Relaxed structures from a DFT study of interstitial P in CdS (F-43m)

They can include metastable forms and reference structures, such as a clean host or a free molecule. Learned potentials proposed many of the starting structures, and made any amorphous part.

A periodic cell (Cd27PS27, charge +1), relaxed in r2SCAN:
55
Lattice="-8.8163 0 8.8163 0 8.8163 8.8163 -8.8163 8.8163 0" pbc="T T T"
Cd -11.769 8.816 2.966
Cd -5.881 8.824 2.962
S -3.455 3.781 3.897
S -9.981 9.997 4.339
S -7.187 7.178 4.389
P -5.174 3.664 5.097
Cd -8.597 8.611 5.901
Cd -2.985 8.838 5.941
Cd -10.971 11.657 5.896
Cd -5.916 11.731 5.888
Cd -5.872 5.863 6.105
S -4.683 2.14 6.585
S -10.348 7.305 7.238
S -7.587 4.386 7.33
S -4.392 7.336 7.435
S -7.336 10.22 7.375
S -10.135 13.314 7.478
Cd -5.982 3.045 8.721
Cd -8.937 5.845 8.801
Cd -5.895 14.614 8.787
Cd -8.821 17.603 8.826
Cd -5.904 8.764 8.881
Cd -8.737 11.718 8.852
Cd -11.754 14.701 8.899
Cd -11.527 8.525 9.006
Cd -3.047 11.698 8.954
S -16.06 10.237 10.196
S -10.373 10.312 10.23
S -13.291 13.195 10.242
S -10.268 4.342 10.275
S -13.27 7.309 10.265
S -7.447 7.278 10.26
S -7.337 13.2 10.327
S -10.266 16.15 10.331
S -4.531 10.21 10.385
Cd -5.945 5.853 11.735
Cd -11.688 5.975 11.696
Cd -9.024 8.664 11.663
Cd -17.557 11.686 11.669
Cd -11.858 11.757 11.749
Cd -6.253 11.482 11.792
Cd -8.828 14.669 11.789
S -13.245 10.26 13.247
S -16.197 13.179 13.226
S -10.363 13.2 13.187
S -13.28 16.138 13.2
S -10.367 7.307 13.317
S -7.744 10.058 13.253
Cd -5.978 8.825 14.546
Cd -9.029 11.689 14.717
Cd -11.872 14.62 14.652
Cd -17.552 14.756 14.697
S -13.237 13.142 16.189
S -16.084 16.195 16.188
S -10.383 10.238 16.287

A periodic cell (Cd27PS27, charge +3), relaxed in r2SCAN:
55
Lattice="-8.8163 0 8.8163 0 8.8163 8.8163 -8.8163 8.8163 0" pbc="T T T"
Cd -3.006 5.886 2.987
Cd -5.918 8.785 3.013
S -3.982 3.652 3.967
S -10.059 10.006 4.301
S -7.294 7.161 4.397
P -5.465 3.395 5.438
Cd -11.054 11.626 5.822
Cd -8.702 8.633 5.905
Cd -3.033 8.766 5.898
Cd -5.901 11.709 5.899
Cd -9.021 3.067 5.989
Cd -6.206 5.842 6.176
S -13.423 10.927 6.906
S -4.416 7.145 7.278
S -7.346 10.186 7.349
S -10.369 7.347 7.36
S -10.176 13.276 7.372
S -7.671 4.405 7.644
Cd -5.914 8.614 8.697
Cd -8.762 11.712 8.761
Cd -11.763 14.644 8.841
Cd -8.817 17.603 8.796
Cd -6.019 3.076 8.998
Cd -9.065 5.918 9.042
Cd -11.575 8.599 9.11
S -4.308 10.003 10.04
S -7.374 13.293 10.161
S -10.244 16.087 10.221
S -13.296 7.294 10.317
S -16.121 10.175 10.261
S -10.303 10.364 10.316
S -13.222 13.224 10.334
S -10.418 4.29 10.406
S -7.373 7.328 10.36
Cd -5.827 11.635 11.023
Cd -9.117 8.577 11.572
Cd -17.565 11.683 11.697
Cd -8.856 14.657 11.741
Cd -11.707 17.542 11.693
Cd -11.853 11.748 11.845
Cd -14.707 14.659 11.821
S -16.171 13.15 13.222
S -10.347 13.24 13.205
S -13.22 16.181 13.203
S -10.327 7.274 13.29
S -13.262 10.224 13.253
S -6.93 10.927 13.387
Cd -5.829 8.823 14.608
Cd -17.508 14.706 14.682
Cd -11.831 14.674 14.694
S -10.279 10.168 16.096
S -16.092 16.266 16.081
S -13.222 13.157 16.162
Cd -11.703 11.68 17.546
Cd -14.679 14.72 17.494

A periodic cell (Cd27PS27, charge +2, atomic moments summing to 0.5 μB), relaxed in r2SCAN:
55
Lattice="-8.8163 0 8.8163 0 8.8163 8.8163 -8.8163 8.8163 0" pbc="T T T"
Cd -5.873 2.966 2.919
Cd -3.075 6.06 3.04
Cd -6.096 8.906 3.105
Cd -8.583 11.575 3.238
S -4.34 4.368 4.372
S -10.339 10.305 4.431
S -7.426 7.301 4.5
Cd -5.777 5.882 5.812
Cd -0.076 5.958 5.921
Cd -8.776 8.956 5.868
Cd -5.974 11.803 5.881
Cd -11.76 11.799 5.951
S -9.767 6.773 6.91
S -7.11 4.193 7.208
S -4.412 7.368 7.343
S -13.161 10.198 7.342
S -7.369 10.321 7.399
S -10.297 13.254 7.37
P -11.15 6.676 8.451
Cd -8.081 5.812 8.748
Cd -2.959 5.911 8.82
Cd -0.072 8.847 8.811
Cd -5.766 8.937 8.805
Cd -14.581 11.666 8.847
Cd -8.845 11.819 8.842
Cd -5.984 14.76 8.81
Cd -12.069 9.014 9.224
S -10.521 5.116 9.734
S -7.228 7.466 10.316
S -16.237 10.343 10.267
S -10.263 10.29 10.308
S -4.31 10.4 10.271
S -13.228 13.226 10.285
S -7.344 13.226 10.291
S -10.285 16.159 10.284
S -13.542 7.388 10.487
Cd -2.919 8.841 11.69
Cd -11.812 11.714 11.734
Cd -8.819 14.698 11.732
Cd -8.822 8.836 11.781
Cd -14.63 14.74 11.75
S -10.251 13.107 13.114
S -10.315 7.412 13.238
S -7.297 10.269 13.187
S -16.198 13.362 13.226
S -13.195 16.229 13.206
S -13.305 10.33 13.256
Cd -11.881 14.489 14.386
Cd -8.802 11.715 14.633
Cd -5.894 8.82 14.695
Cd -11.794 8.891 14.708
S -13.338 13.31 16.093
S -10.296 10.349 16.158
S -16.215 16.23 16.158
Cd -11.835 11.828 17.471

A periodic cell (Cd64PS64, charge -1), relaxed in r2SCAN:
129
Lattice="-11.755 0 11.755 0 11.755 11.755 -11.755 11.755 0" pbc="T T T"
Cd -5.91 5.885 0.025
Cd -2.984 2.925 0.064
Cd -8.83 5.91 2.943
Cd -11.764 8.883 2.945
Cd -3.047 5.943 3.008
Cd -12.192 14.644 3.378
S -7.368 7.394 4.406
S -10.308 10.356 4.4
S -4.469 4.404 4.463
S -13.549 13.035 4.736
Cd -8.812 8.937 5.827
Cd -8.806 2.943 5.866
Cd -11.744 5.916 5.862
Cd -5.887 5.95 5.873
Cd -8.882 14.682 5.919
Cd -0.074 5.947 5.99
Cd -11.813 11.652 5.971
Cd -3.12 2.966 6.058
S -7.313 4.419 7.308
S -4.413 7.406 7.348
S -10.312 7.477 7.258
S -7.335 10.381 7.308
S -13.264 10.161 7.45
S -16.259 13.13 7.447
S -10.33 13.176 7.385
S -13.283 16.161 7.409
Cd -8.717 6.1 8.605
Cd -11.699 2.981 8.741
Cd -5.886 2.969 8.823
Cd -2.939 5.955 8.824
Cd -5.847 8.957 8.778
Cd -11.783 14.679 8.833
Cd -5.903 14.698 8.845
Cd -8.839 17.638 8.848
Cd -14.682 5.841 8.868
Cd -11.806 8.684 8.94
Cd -14.715 11.688 8.861
Cd -8.851 11.729 8.854
S -10.172 4.578 9.943
S -7.285 7.44 10.221
S -19.042 13.13 10.228
S -16.157 10.189 10.333
S -10.294 10.221 10.314
S -4.379 10.37 10.281
S -13.234 13.182 10.301
S -7.37 13.206 10.311
S -16.127 16.176 10.251
S -10.315 16.155 10.307
S -13.223 19.149 10.307
S -13.151 7.131 10.427
Cd -8.352 3.33 11.298
Cd -5.661 6.113 11.65
Cd -14.684 14.699 11.743
Cd -11.742 0.195 11.786
Cd -14.639 8.699 11.754
Cd -8.849 8.719 11.787
Cd -20.602 8.887 11.783
Cd -2.882 8.939 11.754
Cd -17.595 11.707 11.784
Cd -11.754 11.715 11.766
Cd -5.921 11.726 11.794
Cd -8.833 14.693 11.771
Cd -11.761 17.663 11.766
Cd -11.626 5.449 11.889
S -10.069 3.329 13.04
S -18.758 16.355 13.111
S -10.281 7.2 13.225
S -13.206 10.218 13.227
S -7.377 10.218 13.238
S -16.121 13.2 13.211
S -10.294 13.201 13.234
S -13.224 16.169 13.223
S -10.302 19.134 13.239
S -13.212 22.119 13.245
S -16.23 7.381 13.251
S -19.155 10.361 13.264
S -4.448 13.174 13.269
S -7.37 16.156 13.254
S -16.068 19.236 13.252
S -13.41 4.373 13.395
P -22.493 13.199 13.675
Cd -17.566 14.745 14.63
Cd -20.693 17.224 14.585
Cd -11.724 8.709 14.663
Cd -17.676 8.891 14.696
Cd -14.652 11.727 14.672
Cd -8.83 11.714 14.696
Cd -20.609 11.941 14.683
Cd -11.751 14.701 14.689
Cd -5.897 14.678 14.719
Cd -14.68 17.668 14.684
Cd -17.751 20.443 14.746
Cd -14.785 23.411 14.752
S -10.289 10.216 16.148
S -19.232 18.895 16.104
S -13.265 7.376 16.202
S -16.18 10.338 16.163
S -13.213 13.216 16.153
S -7.361 13.181 16.174
S -19.074 13.353 16.15
S -16.13 16.193 16.157
S -10.284 16.169 16.162
S -13.218 19.133 16.157
S -16.261 21.919 16.205
S -22.213 16.136 16.352
Cd -14.705 8.89 17.638
Cd -11.74 11.722 17.592
Cd -17.626 11.872 17.596
Cd -14.67 14.722 17.611
Cd -17.676 17.593 17.628
Cd -20.569 20.461 17.586
Cd -14.733 20.511 17.674
Cd -17.674 23.445 17.654
S -13.229 10.331 19.119
S -10.272 13.195 19.056
S -16.157 13.29 19.101
S -19.143 16.149 19.14
S -13.218 16.195 19.069
S -16.194 19.023 19.139
S -19.143 21.948 19.102
S -22.066 19.136 19.171
Cd -8.844 11.71 20.535
Cd -11.758 8.889 20.614
Cd -14.667 11.854 20.571
Cd -17.647 20.524 20.59
S -13.22 13.35 22.006
S -16.2 16.153 22.084
S -19.151 19.115 22.09
S -22.082 22.119 22.092

A periodic cell (Cd64PS64, charge +1), relaxed in r2SCAN:
129
Lattice="-11.755 0 11.755 0 11.755 11.755 -11.755 11.755 0" pbc="T T T"
Cd -5.89 5.912 0.025
Cd -8.609 8.708 0.101
P -10.727 11.099 0.579
Cd -11.743 14.569 2.829
Cd -5.932 2.987 2.967
Cd -8.838 5.908 2.961
Cd -8.637 11.643 3.02
S -4.382 4.41 4.399
S -7.319 7.353 4.402
S -10.289 10.294 4.379
S -13.214 13.184 4.36
Cd -8.845 8.792 5.848
Cd -5.902 11.714 5.831
Cd -14.636 14.716 5.849
Cd -8.831 2.998 5.87
Cd -5.844 5.892 5.871
Cd -11.752 11.735 5.881
Cd -8.84 14.681 5.857
Cd -5.979 0.039 5.967
S -7.322 4.422 7.335
S -10.314 7.341 7.319
S -4.375 7.359 7.346
S -13.236 10.273 7.323
S -7.375 10.271 7.312
S -16.119 13.235 7.296
S -10.293 13.214 7.336
S -13.185 16.179 7.337
Cd -8.696 0.202 8.742
Cd -5.749 3.018 8.748
Cd -3.118 11.733 8.652
Cd -8.836 5.882 8.764
Cd -17.596 8.835 8.783
Cd -11.756 8.827 8.8
Cd -5.928 8.787 8.775
Cd -8.818 11.749 8.805
Cd -14.677 11.769 8.786
Cd -11.749 14.686 8.817
Cd -5.934 14.707 8.786
Cd -8.833 17.634 8.808
Cd -14.62 17.682 8.806
S -10.31 4.402 10.242
S -4.464 10.273 10.249
S -18.934 13.272 10.238
S -13.221 7.338 10.26
S -7.378 7.322 10.263
S -16.128 10.282 10.253
S -10.287 10.283 10.275
S -13.223 13.224 10.276
S -7.357 13.223 10.278
S -16.108 16.222 10.278
S -10.29 16.167 10.283
S -13.193 19.172 10.327
Cd -8.729 2.976 11.565
Cd -5.982 5.783 11.721
Cd -11.751 5.894 11.733
Cd -3.204 8.613 11.706
Cd -14.67 8.821 11.735
Cd -8.814 8.818 11.739
Cd -17.55 11.753 11.746
Cd -11.746 11.764 11.744
Cd -14.671 14.718 11.738
Cd -1.292 11.716 11.752
Cd -5.902 11.752 11.756
Cd -8.815 14.702 11.753
Cd -3.123 14.853 11.771
Cd -11.745 17.627 11.766
S -21.792 13.049 13.06
S -13.189 4.354 13.183
S -16.084 7.306 13.22
S -10.287 7.345 13.206
S -13.216 10.291 13.211
S -7.363 10.283 13.226
S -16.126 13.246 13.216
S -10.283 13.23 13.219
S -4.472 13.263 13.234
S -19.164 16.104 13.214
S -13.228 16.183 13.228
S -7.374 16.198 13.228
S -10.279 19.125 13.205
S -18.93 10.248 13.253
S -16.337 18.972 13.261
S -13.822 21.822 13.463
Cd -11.768 20.72 14.536
Cd -14.616 5.848 14.706
Cd -8.851 5.86 14.677
Cd -17.493 8.764 14.744
Cd -11.739 8.836 14.673
Cd -5.944 8.795 14.714
Cd -14.669 11.77 14.685
Cd -8.812 11.773 14.693
Cd -17.601 14.712 14.665
Cd -11.748 14.708 14.677
Cd -14.69 17.668 14.695
Cd -3.219 11.819 14.905
S -22.079 16.078 16.083
S -16.173 16.192 16.142
S -13.202 19.17 16.087
S -13.167 7.343 16.166
S -16.08 10.282 16.2
S -10.283 10.3 16.158
S -13.213 13.242 16.16
S -7.378 13.25 16.184
S -19.067 13.258 16.156
S -10.309 16.189 16.161
S -19.175 19.073 16.174
S -16.34 22.001 16.289
Cd -8.845 8.823 17.633
Cd -11.745 11.775 17.612
Cd -14.706 14.72 17.593
Cd -23.445 17.625 17.62
Cd -17.656 17.634 17.617
Cd -11.81 17.68 17.58
Cd -14.692 20.566 17.585
Cd -14.607 8.81 17.667
S -16.255 13.273 19.004
S -10.305 13.269 19.097
S -19.152 16.174 19.067
S -13.247 16.188 19.063
S -16.173 19.109 19.055
S -19.155 22.036 19.141
S -13.173 10.323 19.158
S -22.067 19.16 19.159
Cd -11.8 14.719 20.542
Cd -14.705 17.664 20.529
Cd -23.455 20.676 20.681
S -13.573 13.405 21.857
S -16.255 16.245 21.97
S -19.055 19.085 21.981
S -21.731 22.169 22.157

A periodic cell (Cd64PS64, charge +3), relaxed in r2SCAN:
129
Lattice="-11.755 0 11.755 0 11.755 11.755 -11.755 11.755 0" pbc="T T T"
Cd -5.874 8.816 2.976
S -3.965 3.684 3.962
S -10.175 10.182 4.349
S -12.951 13.005 4.281
S -7.305 7.255 4.413
P -5.432 3.45 5.429
Cd -5.812 0.013 5.807
Cd -13.95 14.59 5.829
Cd -11.797 5.937 5.88
Cd -8.766 8.758 5.88
Cd -2.981 8.815 5.87
Cd -11.53 11.623 5.879
Cd -8.995 3.128 6.017
Cd -6.216 5.92 6.212
S -16.346 13.898 6.897
S -4.418 7.255 7.303
S -13.225 10.33 7.29
S -7.333 10.26 7.331
S -10.233 13.222 7.327
S -10.336 7.403 7.357
S -13.083 16.254 7.375
S -7.677 4.489 7.674
Cd -8.815 0.034 8.812
Cd -14.672 5.903 8.795
Cd -5.885 8.757 8.764
Cd -11.785 8.857 8.835
Cd -8.799 11.724 8.797
Cd -11.633 14.711 8.802
Cd -14.685 17.637 8.825
Cd -6.021 3.128 8.992
Cd -9.089 6.058 9.086
Cd -14.353 11.493 9.153
S -4.354 10.183 10.174
S -7.33 13.221 10.231
S -10.242 16.225 10.24
S -13.177 19.09 10.233
S -13.248 7.382 10.305
S -7.36 7.402 10.335
S -16.192 10.308 10.29
S -10.309 10.332 10.309
S -19.075 13.2 10.291
S -13.205 13.342 10.284
S -16.146 16.215 10.322
S -10.403 4.381 10.402
Cd -5.886 11.622 11.53
Cd -8.805 14.711 11.63
Cd -20.543 8.83 11.722
Cd -20.542 14.709 11.744
Cd -11.732 17.65 11.729
Cd -14.637 20.553 11.706
Cd -11.831 5.911 11.83
Cd -5.884 5.936 11.795
Cd -14.716 8.831 11.795
Cd -8.837 8.857 11.784
Cd -17.635 11.775 11.819
Cd -11.767 11.832 11.762
Cd -14.724 14.74 11.816
S -4.286 13.005 12.947
S -7.378 16.255 13.079
S -16.186 7.332 13.235
S -10.306 7.382 13.247
S -19.07 10.245 13.223
S -13.222 10.329 13.22
S -7.301 10.332 13.224
S -21.962 13.169 13.165
S -16.162 13.244 13.24
S -10.285 13.34 13.201
S -19.09 16.178 13.214
S -13.208 16.204 13.205
S -16.128 19.145 13.211
S -10.235 19.09 13.174
S -13.162 22.007 13.158
S -13.253 4.337 13.25
Cd -5.833 14.592 13.946
Cd -9.151 11.491 14.345
Cd -14.614 5.969 14.61
Cd -23.372 14.674 14.602
Cd -11.71 20.553 14.631
Cd -14.62 23.476 14.615
Cd -8.797 5.903 14.671
Cd -11.798 8.831 14.713
Cd -20.515 11.743 14.681
Cd -14.712 11.771 14.709
Cd -17.636 14.722 14.704
Cd -11.817 14.74 14.718
Cd -8.828 17.638 14.681
Cd -14.686 17.657 14.681
Cd -17.595 20.569 14.69
S -19.086 13.226 16.15
S -22.012 16.166 16.134
S -16.144 16.184 16.141
S -10.323 16.215 16.142
S -19.069 19.124 16.139
S -13.213 19.145 16.123
S -16.131 22.1 16.125
S -13.238 7.332 16.183
S -16.171 10.291 16.168
S -10.29 10.308 16.187
S -13.242 13.245 16.158
S -6.899 13.899 16.342
Cd -17.639 11.769 17.636
Cd -11.822 11.775 17.631
Cd -20.528 14.713 17.603
Cd -14.707 14.723 17.633
Cd -17.609 17.64 17.606
Cd -23.379 17.715 17.597
Cd -20.478 20.619 17.604
Cd -14.696 20.566 17.588
S -19.039 22.174 19.036
S -13.225 10.245 19.067
S -16.152 13.225 19.083
S -10.292 13.199 19.072
S -19.075 16.178 19.073
S -13.215 16.178 19.087
S -16.142 19.123 19.068
S -21.956 19.179 19.067
Cd -11.724 8.83 20.54
Cd -14.685 11.742 20.513
Cd -17.606 14.712 20.526
Cd -11.746 14.708 20.539
Cd -20.519 17.672 20.516
Cd -17.608 20.619 20.475
S -13.168 13.169 21.96
S -16.137 16.166 22.01
S -19.07 19.179 21.954
S -21.994 22.032 21.992
Cd -14.606 14.673 23.369
Cd -17.6 17.714 23.376
Cd -23.463 23.493 23.459

A periodic cell (Cd64PS64, atomic moments summing to 0.5 μB), relaxed in r2SCAN:
129
Lattice="-11.755 0 11.755 0 11.755 11.755 -11.755 11.755 0" pbc="T T T"
Cd -2.932 5.861 2.934
Cd -5.888 2.95 2.951
Cd -8.834 5.925 3.027
Cd -14.701 11.752 2.952
S -7.142 7.405 4.21
S -4.409 4.415 4.41
S -10.295 10.334 4.353
S -13.22 13.234 4.397
Cd -8.452 9.179 5.577
Cd -8.822 2.948 5.891
Cd -2.936 2.953 5.865
Cd -5.914 5.897 5.862
Cd -14.664 8.8 5.903
Cd -2.954 8.811 5.863
Cd -11.745 11.794 5.871
S -9.146 6.995 6.579
S -4.427 7.35 7.339
S -13.193 10.307 7.335
S -16.115 13.188 7.322
S -10.281 13.256 7.34
S -13.229 16.176 7.343
S -7.239 4.294 7.356
S -7.276 10.413 7.392
P -10.868 6.932 7.697
Cd -14.716 5.869 8.847
Cd -2.948 5.891 8.808
Cd -5.896 8.804 8.807
Cd -0.011 8.817 8.806
Cd -2.964 11.73 8.808
Cd -14.658 11.752 8.809
Cd -8.801 11.855 8.84
Cd -17.546 14.616 8.835
Cd -11.756 14.723 8.817
Cd -8.689 5.685 8.923
Cd -11.69 8.967 8.891
S -10.314 4.331 10.306
S -7.364 7.344 10.29
S -13.228 7.352 10.265
S -16.147 10.289 10.26
S -4.435 10.271 10.294
S -10.226 10.378 10.345
S -19.099 13.21 10.271
S -13.214 13.239 10.284
S -7.331 13.272 10.328
S -16.156 16.168 10.289
S -10.285 16.178 10.29
S -13.232 19.107 10.285
Cd -11.77 5.886 11.723
Cd -14.654 8.827 11.706
Cd -17.611 11.76 11.718
Cd -5.877 5.881 11.752
Cd -8.811 8.821 11.78
Cd -2.944 8.825 11.754
Cd -11.754 11.81 11.79
Cd -5.879 11.762 11.768
Cd -20.566 14.656 11.76
Cd -14.681 14.709 11.752
Cd -8.812 14.74 11.785
Cd -2.952 14.682 11.76
Cd -11.756 17.649 11.757
Cd -5.911 17.612 11.768
Cd -8.823 20.56 11.752
Cd -11.785 23.468 11.754
S -16.082 7.305 13.132
S -13.22 4.401 13.203
S -10.294 7.338 13.208
S -19.09 10.301 13.178
S -13.208 10.284 13.205
S -7.339 10.285 13.242
S -22.078 13.216 13.193
S -16.157 13.226 13.202
S -10.262 13.241 13.241
S -4.415 13.222 13.249
S -19.119 16.163 13.201
S -13.221 16.17 13.223
S -16.178 19.11 13.216
S -10.281 19.097 13.237
S -7.373 16.19 13.279
S -13.231 22.011 13.259
Cd -17.471 8.866 14.505
Cd -20.575 11.781 14.612
Cd -11.758 2.947 14.678
Cd -8.82 5.883 14.683
Cd -11.753 8.815 14.687
Cd -14.671 11.763 14.657
Cd -8.81 11.761 14.708
Cd -17.649 14.69 14.651
Cd -11.75 14.697 14.682
Cd -14.719 17.634 14.667
Cd -11.763 20.525 14.715
Cd -17.623 20.578 14.711
S -16.138 10.3 16.125
S -19.12 13.223 16.122
S -13.22 13.211 16.138
S -22.045 16.167 16.149
S -16.195 16.155 16.127
S -13.229 7.346 16.153
S -10.289 10.282 16.159
S -7.346 13.223 16.179
S -10.32 16.143 16.177
S -19.106 19.099 16.158
S -13.243 19.055 16.169
S -16.143 22.021 16.187
Cd -11.757 5.885 17.624
Cd -8.818 8.818 17.628
Cd -17.605 11.787 17.565
Cd -11.764 11.752 17.627
Cd -14.815 14.582 17.552
Cd -20.563 14.71 17.61
Cd -12.034 17.354 17.629
Cd -17.629 17.637 17.626
Cd -17.629 23.503 17.63
S -13.237 10.277 19.089
S -16.208 13.182 19.118
S -10.295 13.214 19.1
S -19.102 16.166 19.091
S -22.044 19.102 19.096
S -16.158 19.092 19.103
S -19.102 22.034 19.101
S -13.451 15.945 19.163
Cd -8.825 11.746 20.565
Cd -11.798 14.641 20.573
Cd -17.63 14.704 20.561
Cd -20.571 17.638 20.564
Cd -17.631 20.567 20.567
S -19.102 19.099 22.039
S -22.047 22.027 22.038
S -13.26 13.174 22.061
S -16.188 16.149 22.064

A periodic cell (Cd64PS64, charge +2, atomic moments summing to 0.5 μB), relaxed in r2SCAN:
129
Lattice="-11.755 0 11.755 0 11.755 11.755 -11.755 11.755 0" pbc="T T T"
Cd -8.796 8.801 0.009
Cd -8.775 11.725 2.948
Cd -5.87 8.816 2.994
S -3.83 3.789 3.983
S -12.955 12.957 4.288
S -7.307 7.275 4.436
S -10.184 10.166 4.379
P -5.203 3.736 5.514
Cd -11.794 5.893 5.902
Cd -8.767 8.756 5.91
Cd -2.959 8.838 5.901
Cd -11.55 11.592 5.914
Cd -5.881 11.754 5.912
Cd -13.917 14.531 5.867
Cd -6.213 6.059 6.31
S -16.402 13.901 6.795
S -13.249 10.29 7.304
S -4.396 7.345 7.401
S -10.346 7.387 7.364
S -7.339 10.256 7.368
S -10.252 13.195 7.364
S -13.089 16.224 7.408
S -7.686 4.44 7.553
Cd -11.81 8.817 8.843
Cd -8.802 11.715 8.85
Cd -2.938 11.737 8.824
Cd -5.872 14.669 8.823
Cd -14.694 17.617 8.849
Cd -11.737 20.562 8.827
Cd -6.049 3.109 8.923
Cd -5.896 8.807 8.868
Cd -11.625 14.706 8.858
Cd -9.068 5.977 9.023
Cd -14.387 11.49 9.133
S -13.271 7.355 10.318
S -7.397 7.361 10.326
S -4.371 10.223 10.28
S -16.201 10.294 10.293
S -10.342 10.298 10.3
S -19.084 13.194 10.28
S -7.34 13.199 10.298
S -13.223 13.315 10.297
S -16.186 16.182 10.302
S -10.221 16.191 10.314
S -13.191 19.064 10.279
S -10.39 4.355 10.392
Cd -5.91 11.636 11.689
Cd -2.93 14.652 11.731
Cd -11.731 23.474 11.746
Cd -11.827 5.882 11.807
Cd -5.909 5.909 11.789
Cd -14.726 8.828 11.795
Cd -8.885 8.825 11.785
Cd -17.643 11.773 11.812
Cd -11.772 11.793 11.784
Cd -20.546 14.683 11.754
Cd -14.744 14.73 11.81
Cd -8.784 14.691 11.758
Cd -11.734 17.625 11.775
Cd -14.66 20.522 11.754
S -4.368 13.065 13.119
S -19.069 10.244 13.239
S -13.249 10.305 13.233
S -7.388 10.273 13.238
S -21.972 13.158 13.191
S -10.314 13.271 13.215
S -19.106 16.156 13.234
S -13.237 16.181 13.228
S -7.316 16.177 13.225
S -16.164 19.107 13.234
S -10.239 19.067 13.229
S -13.175 21.975 13.204
S -13.235 4.339 13.252
S -16.182 7.339 13.252
S -10.33 7.335 13.255
S -16.171 13.23 13.253
Cd -6.002 14.426 14.406
Cd -14.57 6.001 14.612
Cd -8.934 11.71 14.646
Cd -23.401 14.659 14.625
Cd -14.667 23.424 14.65
Cd -8.819 5.88 14.697
Cd -11.781 8.834 14.704
Cd -5.896 8.809 14.685
Cd -14.703 11.769 14.729
Cd -17.645 14.703 14.725
Cd -11.794 14.711 14.708
Cd -14.707 17.637 14.71
Cd -8.816 17.596 14.72
Cd -11.729 20.518 14.684
S -7.484 13.25 16.084
S -13.222 7.351 16.218
S -16.167 10.288 16.189
S -10.315 10.271 16.189
S -19.095 13.202 16.178
S -13.23 13.227 16.182
S -22.031 16.138 16.166
S -16.158 16.157 16.175
S -10.335 16.19 16.167
S -19.099 19.098 16.169
S -13.235 19.11 16.166
S -16.175 22.057 16.162
Cd -5.989 11.771 17.463
Cd -8.771 8.856 17.628
Cd -11.789 11.744 17.65
Cd -20.548 14.682 17.638
Cd -8.918 14.711 17.632
Cd -17.64 17.615 17.631
Cd -23.395 17.697 17.625
Cd -14.742 20.539 17.613
Cd -14.699 14.695 17.652
S -13.223 10.256 19.124
S -16.153 13.208 19.119
S -10.307 13.197 19.11
S -19.09 16.142 19.113
S -13.226 16.155 19.121
S -21.97 19.141 19.118
S -16.163 19.079 19.104
S -19.047 22.108 19.084
Cd -17.631 20.563 20.526
Cd -8.832 11.749 20.567
Cd -11.774 14.666 20.575
Cd -20.522 17.645 20.57
Cd -14.698 17.614 20.584
S -13.211 13.178 22.048
S -19.062 19.118 22.038
S -22.006 22.012 22.04
S -16.154 16.134 22.051
Cd -17.605 17.632 23.48
